Relaxed structures: TiRhCo2

One point defect at a time was put into TiRhCo2: Ti vacancy; Ti-on-Rh antisite. The perfect cell has 32 atoms. Its lattice was held, and the atoms relaxed.

A neutral Ti vacancy in TiRhCo2 (P4/mmm), 32-atom cell, spin-polarized, relaxed in r2SCAN:
{"group": "I4/mmm", "cell": {"a": 10.281, "c": 7.329}, "sites": [["Co", "16k", 0.1249, 0.3751, 0.25], ["Co", "16m", 0.1215, 0.1215, 0.2412], ["Rh", "8i", 0, 0.2455, 0], ["Rh", "8j", 0, 0.2482, 0.5], ["Ti", "2b", 0, 0, 0.5], ["Ti", "4c", 0, 0.5, 0], ["Ti", "8h", 0.2482, 0.2482, 0.5]]}

A neutral Ti vacancy in TiRhCo2 (P4/mmm), 32-atom cell, spin-polarized, relaxed in PBEsol:
{"group": "I4/mmm", "cell": {"a": 10.25, "c": 7.272}, "sites": [["Co", "16k", 0.1247, 0.3753, 0.25], ["Co", "16m", 0.121, 0.121, 0.2443], ["Rh", "8i", 0, 0.242, 0], ["Rh", "8j", 0, 0.2495, 0.5], ["Ti", "2b", 0, 0, 0.5], ["Ti", "4c", 0, 0.5, 0], ["Ti", "8h", 0.2476, 0.2476, 0.5]]}

A neutral Ti vacancy in TiRhCo2 (P4/mmm), 32-atom cell, spin-polarized, relaxed in r2SCAN+rVV10:
{"group": "I4/mmm", "cell": {"a": 10.252, "c": 7.306}, "sites": [["Co", "16k", 0.1249, 0.3751, 0.25], ["Co", "16m", 0.1214, 0.1214, 0.2414], ["Rh", "8i", 0, 0.2449, 0], ["Rh", "8j", 0, 0.2481, 0.5], ["Ti", "2b", 0, 0, 0.5], ["Ti", "4c", 0, 0.5, 0], ["Ti", "8h", 0.2482, 0.2482, 0.5]]}

A neutral Ti-on-Rh antisite in TiRhCo2 (P4/mmm), 32-atom cell, relaxed in r2SCAN:
{"group": "I4/mmm", "cell": {"a": 10.281, "c": 7.329}, "sites": [["Co", "16k", 0.125, 0.375, 0.25], ["Co", "16m", 0.125, 0.125, 0.2441], ["Rh", "2b", 0, 0, 0.5], ["Rh", "4c", 0, 0.5, 0], ["Rh", "8h", 0.2488, 0.2488, 0], ["Ti", "2a", 0, 0, 0], ["Ti", "8i", 0, 0.2612, 0], ["Ti", "8j", 0, 0.2486, 0.5]]}

A neutral Ti-on-Rh antisite in TiRhCo2 (P4/mmm), 32-atom cell, relaxed in PBEsol:
{"group": "I4/mmm", "cell": {"a": 10.25, "c": 7.272}, "sites": [["Co", "16k", 0.1252, 0.3748, 0.25], ["Co", "16m", 0.1248, 0.1248, 0.2446], ["Rh", "2b", 0, 0, 0.5], ["Rh", "4c", 0, 0.5, 0], ["Rh", "8h", 0.2488, 0.2488, 0], ["Ti", "2a", 0, 0, 0], ["Ti", "8i", 0, 0.261, 0], ["Ti", "8j", 0, 0.2488, 0.5]]}

A neutral Ti-on-Rh antisite in TiRhCo2 (P4/mmm), 32-atom cell, relaxed in r2SCAN+rVV10:
{"group": "I4/mmm", "cell": {"a": 10.252, "c": 7.306}, "sites": [["Co", "16k", 0.125, 0.375, 0.25], ["Co", "16m", 0.125, 0.125, 0.2442], ["Rh", "2b", 0, 0, 0.5], ["Rh", "4c", 0, 0.5, 0], ["Rh", "8h", 0.2489, 0.2489, 0], ["Ti", "2a", 0, 0, 0], ["Ti", "8i", 0, 0.261, 0], ["Ti", "8j", 0, 0.2486, 0.5]]}
